Orthorhombic Y2NiB10 from first principles

The starting structure is Materials Project mp-1207701.

Method
VASP relaxed the atoms and the lattice in PBE, with PBE PAW potentials (B, Ni_pv, Y_sv), a 520 eV cutoff, Gaussian smearing of 0.1 eV and 5×3×7 k-points along the computed cell's own vectors. The spins are collinear and spin–orbit coupling is left out, so no moment has an orbital part. An atom's moment is the part within a sphere round it, so the atoms' moments needn't add up to the cell's.

Computing times, on virtual CPUs of a shared server
Method | k-points | Work | Runs | Total CPU time
PBE (VASP) | 5×3×7 | 1 cell of 26 atoms, relaxed | 4 | 92 min
A total includes any relaxation, mostly from another method's geometry, and further runs for band edges, spin states, other properties or references, whose cells and meshes can differ.

The PBE formation energy is against the pure elements, each relaxed by the same method, and has no fitted corrections. In a test on known compounds, such values lay typically 0.05 eV per atom from measured enthalpies, and over 0.18 in one case of ten. It doesn't show whether the crystal is stable against other compounds.

Results
Net spin moment of the 26-atom cell: PBE gives 0.00 μB
Formation energy: PBE gives −0.513 eV/atom
Volume: PBE gives 9.80 Å³ per atom

In PBE the state given has no atom with a moment of 0.1 μB or more, and no gap or one of under 0.1 eV. Its spins started with sizes of 1.5 μB on Ni. The crystal was first relaxed from a start with parallel spins, and one other pattern of signs was then tried at that geometry. That ended with much the same moments as the first. An order that wasn't tried may lie lower. The relaxation kept the symmetry of the atoms and their starting spins. Any distortions of under 0.02 Å were then averaged out.

Structure
The crystal is orthorhombic (Pbam). Its 26-atom cell in extended XYZ format, in Å:
26
Lattice="5.5429 0 0 0 11.0907 0 0 0 4.1459" pbc="T T T"
B 2.074 0.455 0
B 3.469 10.635 0
B 0.698 6.001 0
B 4.845 5.09 0
B 1.889 2.201 0
B 3.654 8.89 0
B 0.882 7.746 0
B 4.661 3.345 0
B 0.16 2.066 0
B 5.383 9.025 0
B 2.611 7.611 0
B 2.932 3.48 0
B 1.115 1.272 1.25
B 4.428 9.819 2.896
B 4.428 9.819 1.25
B 1.656 6.817 2.896
B 1.115 1.272 2.896
B 3.887 4.273 1.25
B 3.887 4.273 2.896
B 1.656 6.817 1.25
Ni 0 0 0
Ni 2.771 5.545 0
Y 1.03 4.02 2.073
Y 4.513 7.071 2.073
Y 1.741 9.565 2.073
Y 3.802 1.526 2.073

Spin moments in μB, in the same order of atoms:
PBE: 0.00 0.00 0.00 0.00 0.00 0.00 0.00 0.00 0.00 0.00 0.00 0.00 0.00 0.00 0.00 0.00 0.00 0.00 0.00 0.00 0.00 0.00 0.00 0.00 0.00 0.00